Computed properties of Au4PbSiP2Bi2 (Amm2)

This crystal was derived from Au2GePSb (Amm2; itself made from Au2PbP2 by substitution) by replacing Ge by Pb, then replacing 50% of the Pb by Si in an ordered pattern, then replacing Sb by Bi.

Our DFT code relaxed the cell in PBEsol, with our DFT code's soft PAW datasets, plane waves to 420 eV, Gaussian smearing of 0.1 eV. A copy was also relaxed with the machine-learned potential PET-OMat-S.

Computing times, on virtual CPUs of a shared Intel Xeon (Granite Rapids) server
Method | k-points | One run
PBEsol (our DFT code) | 3×10×10 | 3.9 min on 2 CPUs
rSCAN (VASP) | 3×10×10 | not given
PET-OMat-S | n/a | under 1 s on 1 CPU
One run is the wall time to compute the 10-atom cell from scratch, at fixed geometry with those k-points, plus any analysis of its bands, orbitals and charges, which differs between methods.

A machine-learned potential finds that this structure, once disturbed, distorts and gains at least 124 meV per atom. The density of states is a broadened average over interpolated bands, and can be 20% or more from the value at the Fermi level itself. The formation energy's elemental references include orthorhombic P. The k-mesh alone can make changes of about 3% in the density of states, so its trend here is hardly resolved.

Property | PBEsol | PET-OMat-S
Formation energy (eV/atom) | 0.275 | 0.217
Volume per atom (Å³) | 24.63 | 26.58
Density of states at E_F (states/eV per atom) | 0.36 | n/a

It has no band gap in PBEsol.

At 0 K, PET-OMat-S finds a vibration that is very soft or unstable. In PBEsol it is unstable against its elements.

The crystal is orthorhombic (Amm2). Its primitive cell in POSCAR format:
Au4PbSiP2Bi2
1.0
0 0 10.8013
1.8505 6.16 0
-1.8505 6.16 0
P Si Pb Bi Au
2 1 1 2 4
Direct
0.2078 0.7794 0.7794
0.7922 0.7794 0.7794
0.5 0.543 0.543
0 0.5161 0.5161
0.6684 0.1702 0.1702
0.3316 0.1702 0.1702
0.2259 0.9672 0.9672
0.5 0.3559 0.3559
0.7741 0.9672 0.9672
0 0.7513 0.7513